Relaxed structures: Ba2Pd4GaSb3

One point defect at a time was put into Ba2Pd4GaSb3: Ga-on-Pd antisite (site 2 of 3); Sb vacancy (4-fold site). The perfect cell has 30 atoms. Its lattice was held, and the atoms relaxed.

A neutral Ga-on-Pd antisite (site 2 of 3) in Ba2Pd4GaSb3 (P-4m2), 30-atom cell, relaxed in r2SCAN:
{"group": "C222", "cell": {"a": 6.653, "b": 19.958, "c": 10.722}, "sites": [["Ba", "4k", 0.25, 0.25, 0.2494], ["Ba", "8l", 0.2477, 0.0829, 0.7498], ["Ga", "2b", 0, 0.5, 0], ["Ga", "2c", 0, 0.5, 0.5], ["Ga", "4h", 0, 0.167, 0.5], ["Pd", "2a", 0, 0, 0], ["Pd", "4g", 0, 0.1674, 0], ["Pd", "4g", 0, 0.3296, 0], ["Pd", "4k", 0.25, 0.25, 0.6179], ["Pd", "8l", 0.2478, 0.417, 0.3839], ["Sb", "2d", 0, 0, 0.5], ["Sb", "4h", 0, 0.3328, 0.5], ["Sb", "4k", 0.25, 0.25, 0.8717], ["Sb", "8l", 0.2498, 0.415, 0.1305]]}

A neutral Ga-on-Pd antisite (site 2 of 3) in Ba2Pd4GaSb3 (P-4m2), 30-atom cell, relaxed in PBEsol:
{"group": "C222", "cell": {"a": 6.574, "b": 19.721, "c": 10.608}, "sites": [["Ba", "4k", 0.25, 0.25, 0.2501], ["Ba", "8l", 0.2492, 0.0828, 0.7496], ["Ga", "2b", 0, 0.5, 0], ["Ga", "2c", 0, 0.5, 0.5], ["Ga", "4h", 0, 0.167, 0.5], ["Pd", "2a", 0, 0, 0], ["Pd", "4g", 0, 0.1676, 0], ["Pd", "4g", 0, 0.3306, 0], ["Pd", "4k", 0.25, 0.25, 0.619], ["Pd", "8l", 0.2485, 0.4169, 0.3828], ["Sb", "2d", 0, 0, 0.5], ["Sb", "4h", 0, 0.3328, 0.5], ["Sb", "4k", 0.25, 0.25, 0.8709], ["Sb", "8l", 0.2478, 0.0855, 0.1314]]}

A neutral Sb vacancy (4-fold site) in Ba2Pd4GaSb3 (P-4m2), 30-atom cell, relaxed in r2SCAN:
{"group": "C222", "cell": {"a": 6.653, "b": 19.958, "c": 10.722}, "sites": [["Ba", "4k", 0.25, 0.25, 0.243], ["Ba", "8l", 0.2478, 0.0829, 0.7428], ["Ga", "2c", 0, 0.5, 0.5], ["Ga", "4h", 0, 0.165, 0.5], ["Pd", "2a", 0, 0, 0], ["Pd", "2b", 0, 0.5, 0], ["Pd", "4g", 0, 0.1611, 0], ["Pd", "4g", 0, 0.3399, 0], ["Pd", "4k", 0.25, 0.25, 0.6275], ["Pd", "8l", 0.2457, 0.4141, 0.3877], ["Sb", "4h", 0, 0.3271, 0.5], ["Sb", "4k", 0.25, 0.25, 0.8827], ["Sb", "8l", 0.2493, 0.0803, 0.1322]]}

A neutral Sb vacancy (4-fold site) in Ba2Pd4GaSb3 (P-4m2), 30-atom cell, relaxed in PBEsol:
{"group": "C222", "cell": {"a": 6.574, "b": 19.721, "c": 10.608}, "sites": [["Ba", "4k", 0.25, 0.25, 0.2438], ["Ba", "8l", 0.2474, 0.0829, 0.742], ["Ga", "2c", 0, 0.5, 0.5], ["Ga", "4h", 0, 0.1662, 0.5], ["Pd", "2a", 0, 0, 0], ["Pd", "2b", 0, 0.5, 0], ["Pd", "4g", 0, 0.1601, 0], ["Pd", "4g", 0, 0.3409, 0], ["Pd", "4k", 0.25, 0.25, 0.6287], ["Pd", "8l", 0.2494, 0.0842, 0.3893], ["Sb", "4h", 0, 0.3283, 0.5], ["Sb", "4k", 0.25, 0.25, 0.8834], ["Sb", "8l", 0.2495, 0.0801, 0.1343]]}
